Relaxed structures: Ti5Se4

Films of Ti5Se4 with (101) faces were cut to different thicknesses. Each has the bulk's composition, and bare surfaces. The in-plane lattice was held at the bulk's, and all atoms relaxed.

Ti5Se4 (I4/m), relaxed in r2SCAN+D3(BJ)-ATM:
{"group": "I4/m", "cell": {"a": 9.625, "c": 3.476}, "sites": [["Se", "8h", 0.0571, 0.2727, 0], ["Ti", "2a", 0, 0, 0], ["Ti", "8h", 0.1287, 0.8063, 0.5]]}

The (101) surface of Ti5Se4 (I4/m), 6.5 Å film, relaxed in r2SCAN:
18
Lattice="7.0646 -0.0042 0 -0.4281 7.0516 0 0 0 18.6216" pbc="T T F"
Se 5.081 2.874 6.766
Ti 5.713 5.293 6.895
Ti 1.599 0.017 6.976
Se 3.604 6.492 7.144
Ti 6.244 0.837 7.755
Se 1.343 2.313 7.863
Ti 3.642 1.557 8.613
Se 0.293 5.638 8.722
Ti 6.283 3.367 9.131
Ti 4.873 6.073 9.49
Se 3.799 3.806 9.899
Ti 0.878 0.835 10.009
Se 3.177 0.079 10.759
Ti 5.34 1.551 10.867
Se 0.488 2.951 11.477
Ti 2.92 2.375 11.645
Ti 5.443 4.147 11.726
Se 6.076 6.565 11.855

The (101) surface of Ti5Se4 (I4/m), 6.5 Å film, relaxed in PBEsol:
18
Lattice="6.9951 0 0 -0.4197 6.9825 0 0 0 18.6216" pbc="T T F"
Se 4.979 2.804 6.774
Ti 5.738 5.191 6.883
Ti 1.614 0.007 7.004
Se 3.6 6.329 7.255
Ti 6.192 0.781 7.721
Se 1.32 2.303 7.849
Ti 3.607 1.507 8.631
Se 0.28 5.608 8.763
Ti 6.196 3.327 9.04
Ti 4.856 6.027 9.582
Se 3.777 3.746 9.858
Ti 0.87 0.864 9.991
Se 3.156 0.069 10.773
Ti 5.28 1.591 10.901
Se 0.457 3.025 11.367
Ti 2.863 2.364 11.618
Ti 5.315 4.163 11.739
Se 6.073 6.55 11.848

The (101) surface of Ti5Se4 (I4/m), 6.5 Å film, relaxed in r2SCAN+D3(BJ)-ATM:
18
Lattice="7.024 -0.0043 0 -0.4257 7.0111 0 0 0 18.6216" pbc="T T F"
Se 5.02 2.82 6.75
Ti 5.729 5.221 6.874
Ti 1.181 7.007 6.959
Se 3.593 6.376 7.2
Ti 6.213 0.792 7.742
Se 1.334 2.298 7.836
Ti 3.618 1.522 8.615
Se 0.297 5.619 8.734
Ti 6.221 3.348 9.071
Ti 4.871 6.037 9.55
Se 3.771 3.771 9.888
Ti 0.876 0.856 10.007
Se 3.16 0.081 10.785
Ti 5.305 1.582 10.88
Se 0.475 3.013 11.421
Ti 2.887 2.382 11.662
Ti 5.363 4.164 11.748
Se 6.072 6.566 11.872

The (101) surface of Ti5Se4 (I4/m), 9.7 Å film, relaxed in r2SCAN:
27
Lattice="7.0646 -0.0042 0 -0.4281 7.0516 0 0 0 21.8487" pbc="T T F"
Se 5.004 2.807 6.684
Ti 5.689 5.229 6.863
Ti 1.604 0.003 6.952
Se 3.577 6.404 7.254
Ti 6.243 0.784 7.677
Se 1.35 2.339 7.736
Ti 3.647 1.543 8.624
Se 0.222 5.672 8.702
Ti 6.226 3.319 8.931
Ti 4.885 6.06 9.594
Ti 0.885 0.906 9.913
Se 3.955 3.705 10.067
Se 3.183 0.055 10.69
Ti 5.368 1.593 10.924
Se 0.488 3.136 11.159
Se 6.353 6.534 11.782
Ti 2.786 2.285 11.936
Ti 5.423 4.178 12.255
Ti 4.082 6.919 12.918
Se 3.021 4.571 13.147
Ti 0.024 1.648 13.225
Se 2.321 0.852 14.113
Ti 4.494 2.403 14.172
Se 6.731 3.835 14.595
Ti 2.067 3.188 14.897
Ti 4.619 5.01 14.985
Se 5.732 0.38 15.165

The (101) surface of Ti5Se4 (I4/m), 9.7 Å film, relaxed in PBEsol:
27
Lattice="6.9951 0 0 -0.4197 6.9825 0 0 0 21.8487" pbc="T T F"
Se 4.914 2.779 6.753
Ti 5.668 5.179 6.89
Ti 1.595 0.018 7.009
Se 3.555 6.301 7.374
Ti 6.166 0.774 7.709
Se 1.309 2.336 7.784
Ti 3.599 1.525 8.673
Se 0.22 5.619 8.746
Ti 6.144 3.298 8.974
Ti 4.854 5.998 9.698
Ti 0.878 0.906 9.933
Se 3.866 3.671 10.053
Se 3.137 0.027 10.707
Ti 5.316 1.581 10.924
Se 0.5 3.135 11.141
Se 6.347 6.474 11.796
Ti 2.759 2.256 11.916
Ti 5.358 4.146 12.15
Ti 4.068 6.847 12.875
Se 2.997 4.526 13.103
Ti 0.039 1.637 13.176
Se 2.328 0.826 14.065
Ti 4.466 2.388 14.14
Se 6.657 3.844 14.475
Ti 2.042 3.144 14.84
Ti 4.545 4.965 14.958
Se 5.718 0.383 15.096

The (101) surface of Ti5Se4 (I4/m), 9.7 Å film, relaxed in r2SCAN+D3(BJ)-ATM:
27
Lattice="7.024 -0.0043 0 -0.4257 7.0111 0 0 0 21.8487" pbc="T T F"
Se 4.955 2.768 6.687
Ti 5.695 5.172 6.852
Ti 1.184 7.001 6.954
Se 3.568 6.308 7.309
Ti 6.2 0.758 7.694
Se 1.334 2.325 7.73
Ti 3.624 1.516 8.636
Se 0.23 5.639 8.715
Ti 6.174 3.301 8.931
Ti 4.879 6.011 9.662
Ti 0.891 0.909 9.919
Se 3.899 3.673 10.05
Se 3.164 0.035 10.704
Ti 5.337 1.584 10.924
Se 0.487 3.137 11.145
Se 6.35 6.507 11.799
Ti 2.759 2.263 11.93
Ti 5.369 4.169 12.187
Ti 4.075 6.879 12.917
Se 2.994 4.545 13.133
Ti 0.027 1.657 13.213
Se 2.316 0.848 14.118
Ti 4.475 2.41 14.155
Se 6.681 3.871 14.54
Ti 2.041 3.183 14.895
Ti 4.553 5.007 14.997
Se 5.719 0.4 15.162

The (101) surface of Ti5Se4 (I4/m), 12.9 Å film, relaxed in r2SCAN:
36
Lattice="7.0646 -0.0042 0 -0.4281 7.0516 0 0 0 25.0759" pbc="T T F"
Se 4.991 2.789 6.654
Ti 5.734 5.203 6.822
Ti 1.203 7.03 6.909
Se 3.601 6.366 7.225
Ti 6.248 0.763 7.649
Se 1.347 2.312 7.696
Ti 3.652 1.51 8.581
Se 0.244 5.676 8.676
Ti 6.229 3.325 8.886
Ti 4.921 6.043 9.576
Ti 0.909 0.897 9.892
Se 3.921 3.687 10.003
Se 3.213 0.064 10.693
Ti 5.379 1.601 10.871
Se 0.508 3.147 11.1
Se 6.322 6.529 11.766
Ti 2.811 2.312 11.914
Ti 5.384 4.138 12.092
Ti 4.075 6.9 12.984
Ti 0.012 1.678 13.162
Se 3.138 4.508 13.31
Se 2.315 0.843 13.976
Ti 4.509 2.385 14.204
Se 6.675 3.922 14.382
Se 5.967 0.298 15.073
Ti 1.914 3.093 15.184
Ti 4.539 4.994 15.5
Ti 3.659 0.66 16.19
Se 2.151 5.365 16.4
Ti 6.236 2.475 16.495
Se 1.477 1.678 17.38
Ti 3.64 3.223 17.427
Se 5.859 4.671 17.851
Ti 1.192 4.012 18.166
Ti 3.726 5.834 18.254
Se 4.896 1.197 18.422

The (101) surface of Ti5Se4 (I4/m), 12.9 Å film, relaxed in PBEsol:
36
Lattice="6.9951 0 0 -0.4197 6.9825 0 0 0 25.0759" pbc="T T F"
Se 4.899 2.779 6.757
Ti 5.686 5.174 6.887
Ti 1.601 0.013 6.996
Se 3.559 6.293 7.359
Ti 6.166 0.771 7.712
Se 1.306 2.325 7.786
Ti 3.598 1.506 8.668
Se 0.231 5.633 8.747
Ti 6.15 3.312 8.956
Ti 4.865 5.998 9.67
Ti 0.891 0.905 9.946
Se 3.851 3.668 10.037
Se 3.162 0.041 10.74
Ti 5.317 1.592 10.912
Se 0.504 3.15 11.124
Se 6.3 6.471 11.794
Ti 2.777 2.29 11.924
Ti 5.322 4.118 12.101
Ti 4.051 6.817 12.974
Ti 0.021 1.662 13.152
Se 3.073 4.464 13.282
Se 2.294 0.803 13.952
Ti 4.476 2.361 14.164
Se 6.631 3.912 14.336
Se 5.942 0.285 15.038
Ti 1.907 3.047 15.13
Ti 4.508 4.937 15.406
Ti 3.643 0.64 16.12
Se 2.147 5.302 16.329
Ti 6.195 2.446 16.408
Se 1.492 1.628 17.29
Ti 3.627 3.181 17.364
Se 5.814 4.642 17.717
Ti 1.196 3.939 18.08
Ti 3.687 5.761 18.189
Se 4.894 1.173 18.319

The (101) surface of Ti5Se4 (I4/m), 12.9 Å film, relaxed in r2SCAN+D3(BJ)-ATM:
36
Lattice="7.024 -0.0043 0 -0.4257 7.0111 0 0 0 25.0759" pbc="T T F"
Se 4.948 2.765 6.673
Ti 5.718 5.167 6.831
Ti 1.198 6.988 6.919
Se 3.579 6.301 7.264
Ti 6.209 0.752 7.67
Se 1.338 2.307 7.713
Ti 3.627 1.492 8.605
Se 0.253 5.641 8.696
Ti 6.188 3.306 8.901
Ti 4.897 6.006 9.607
Ti 0.907 0.898 9.908
Se 3.883 3.668 10.011
Se 3.189 0.045 10.71
Ti 5.347 1.59 10.886
Se 0.507 3.145 11.105
Se 6.307 6.489 11.778
Ti 2.789 2.294 11.917
Ti 5.347 4.12 12.093
Ti 4.059 6.853 12.983
Ti 0.018 1.673 13.159
Se 3.099 4.485 13.298
Se 2.3 0.822 13.971
Ti 4.484 2.373 14.19
Se 6.642 3.918 14.366
Se 5.948 0.295 15.065
Ti 1.9 3.069 15.168
Ti 4.509 4.968 15.469
Ti 3.642 0.657 16.175
Se 2.128 5.337 16.379
Ti 6.204 2.471 16.47
Se 1.469 1.66 17.363
Ti 3.622 3.211 17.406
Se 5.826 4.673 17.812
Ti 1.183 3.99 18.157
Ti 3.687 5.807 18.245
Se 4.883 1.198 18.403
